Relaxed structures: V6RhPt

In V6RhPt, one Rh atom in 4 was replaced by Pd or Ir. All runs used one cell of 32 atoms, in which the atoms and the lattice relaxed.

V6RhPt (Pm-3), relaxed in r2SCAN:
{"group": "Pm-3", "cell": {"a": 4.765}, "sites": [["Pt", "1b", 0.5, 0.5, 0.5], ["Rh", "1a", 0, 0, 0], ["V", "6g", 0, 0.2482, 0.5]]}

V6RhPt (Pm-3), relaxed in PBEsol:
{"group": "Pm-3", "cell": {"a": 4.736}, "sites": [["Pt", "1b", 0.5, 0.5, 0.5], ["Rh", "1a", 0, 0, 0], ["V", "6g", 0, 0.2481, 0.5]]}

V6RhPt (Pm-3), relaxed in r2SCAN+SOC:
{"group": "Pm-3", "cell": {"a": 4.764}, "sites": [["Pt", "1b", 0.5, 0.5, 0.5], ["Rh", "1a", 0, 0, 0], ["V", "6g", 0, 0.2483, 0.5]]}

V6RhPt (Pm-3), relaxed in HSE06:
{"group": "Pm-3", "cell": {"a": 4.741}, "sites": [["Pt", "1b", 0.5, 0.5, 0.5], ["Rh", "1a", 0, 0, 0], ["V", "6g", 0, 0.2479, 0.5]]}

V6RhPt (Pm-3), relaxed in HISS:
{"group": "Pm-3", "cell": {"a": 4.727}, "sites": [["Pt", "1b", 0.5, 0.5, 0.5], ["Rh", "1a", 0, 0, 0], ["V", "6g", 0, 0.2468, 0.5]]}

Pd substituting for Rh in V6RhPt (Pm-3), 1 in 4, relaxed in r2SCAN:
{"group": "Im-3", "cell": {"a": 9.539}, "sites": [["Pd", "2a", 0, 0, 0], ["Pt", "8c", 0.25, 0.25, 0.25], ["Rh", "6b", 0, 0, 0.5], ["V", "24g", 0, 0.1245, 0.2523], ["V", "24g", 0, 0.3759, 0.2502]]}

Pd substituting for Rh in V6RhPt (Pm-3), 1 in 4, relaxed in PBEsol:
{"group": "Im-3", "cell": {"a": 9.48}, "sites": [["Pd", "2a", 0, 0, 0], ["Pt", "8c", 0.25, 0.25, 0.25], ["Rh", "6b", 0, 0, 0.5], ["V", "24g", 0, 0.1245, 0.2522], ["V", "24g", 0, 0.3759, 0.2502]]}

Pd substituting for Rh in V6RhPt (Pm-3), 1 in 4, relaxed in r2SCAN+SOC:
{"group": "Im-3", "cell": {"a": 9.537}, "sites": [["Pd", "2a", 0, 0, 0], ["Pt", "8c", 0.25, 0.25, 0.25], ["Rh", "6b", 0, 0, 0.5], ["V", "24g", 0, 0.1246, 0.2522], ["V", "24g", 0, 0.3758, 0.2502]]}

Pd substituting for Rh in V6RhPt (Pm-3), 1 in 4, relaxed in HSE06:
{"group": "Im-3", "cell": {"a": 9.493}, "sites": [["Pd", "2a", 0, 0, 0], ["Pt", "8c", 0.25, 0.25, 0.25], ["Rh", "6b", 0, 0, 0.5], ["V", "24g", 0, 0.1242, 0.2528], ["V", "24g", 0, 0.3757, 0.2502]]}

Pd substituting for Rh in V6RhPt (Pm-3), 1 in 4, relaxed in HISS:
{"group": "Im-3", "cell": {"a": 9.468}, "sites": [["Pd", "2a", 0, 0, 0], ["Pt", "8c", 0.25, 0.25, 0.25], ["Rh", "6b", 0, 0, 0.5], ["V", "24g", 0, 0.1238, 0.2525], ["V", "24g", 0, 0.3762, 0.2501]]}

Ir substituting for Rh in V6RhPt (Pm-3), 1 in 4, relaxed in r2SCAN:
{"group": "Im-3", "cell": {"a": 9.532}, "sites": [["Ir", "2a", 0, 0, 0], ["Pt", "8c", 0.25, 0.25, 0.25], ["Rh", "6b", 0, 0, 0.5], ["V", "24g", 0, 0.1244, 0.2495], ["V", "24g", 0, 0.3761, 0.2501]]}

Ir substituting for Rh in V6RhPt (Pm-3), 1 in 4, relaxed in PBEsol:
{"group": "Im-3", "cell": {"a": 9.475}, "sites": [["Ir", "2a", 0, 0, 0], ["Pt", "8c", 0.25, 0.25, 0.25], ["Rh", "6b", 0, 0, 0.5], ["V", "24g", 0, 0.1243, 0.2495], ["V", "24g", 0, 0.3761, 0.2501]]}

Ir substituting for Rh in V6RhPt (Pm-3), 1 in 4, relaxed in r2SCAN+SOC:
{"group": "Im-3", "cell": {"a": 9.53}, "sites": [["Ir", "2a", 0, 0, 0], ["Pt", "8c", 0.25, 0.25, 0.25], ["Rh", "6b", 0, 0, 0.5], ["V", "24g", 0, 0.1244, 0.2494], ["V", "24g", 0, 0.3761, 0.2501]]}

Ir substituting for Rh in V6RhPt (Pm-3), 1 in 4, relaxed in HSE06:
{"group": "Im-3", "cell": {"a": 9.485}, "sites": [["Ir", "2a", 0, 0, 0], ["Pt", "8c", 0.25, 0.25, 0.25], ["Rh", "6b", 0, 0, 0.5], ["V", "24g", 0, 0.1246, 0.249], ["V", "24g", 0, 0.3766, 0.2501]]}

Ir substituting for Rh in V6RhPt (Pm-3), 1 in 4, relaxed in HISS:
{"group": "Im-3", "cell": {"a": 9.458}, "sites": [["Ir", "2a", 0, 0, 0], ["Pt", "8c", 0.25, 0.25, 0.25], ["Rh", "6b", 0, 0, 0.5], ["V", "24g", 0, 0.1242, 0.2494], ["V", "24g", 0, 0.3769, 0.2501]]}
